Relaxed structures: Y2TiIrSi2

In Y2TiIrSi2, a fraction x of the Ti atoms was replaced by Hf. Every composition used one cell of 12 atoms with 2 of these sites, and the atoms and the lattice relaxed.

Y4HfTiIr2Si4 (I-42m), spin-polarized, relaxed in r2SCAN (GPAW):
{"group": "I-42m", "cell": {"a": 5.675, "c": 14.779}, "sites": [["Hf", "2a", 0, 0, 0], ["Ir", "4c", 0, 0.5, 0], ["Si", "8i", 0.2448, 0.2448, 0.3858], ["Ti", "2b", 0, 0, 0.5], ["Y", "8i", 0.2496, 0.2496, 0.6724]]}

Y4HfTiIr2Si4 (I-42m), spin-polarized, relaxed in PBEsol (GPAW):
{"group": "I-42m", "cell": {"a": 5.61, "c": 14.659}, "sites": [["Hf", "2a", 0, 0, 0], ["Ir", "4c", 0, 0.5, 0], ["Si", "8i", 0.2441, 0.2441, 0.3833], ["Ti", "2b", 0, 0, 0.5], ["Y", "8i", 0.2499, 0.2499, 0.6734]]}

Y2HfIrSi2 (P-4m2), relaxed in r2SCAN (VASP):
{"group": "P-4m2", "cell": {"a": 4.024, "c": 7.463}, "sites": [["Hf", "1a", 0, 0, 0], ["Ir", "1b", 0.5, 0.5, 0], ["Si", "2g", 0, 0.5, 0.2396], ["Y", "2g", 0, 0.5, 0.6533]]}

Y2HfIrSi2 (P-4m2), relaxed in PBEsol (GPAW):
{"group": "P-4m2", "cell": {"a": 3.987, "c": 7.417}, "sites": [["Hf", "1a", 0, 0, 0], ["Ir", "1b", 0.5, 0.5, 0], ["Si", "2g", 0, 0.5, 0.2425], ["Y", "2g", 0, 0.5, 0.6517]]}
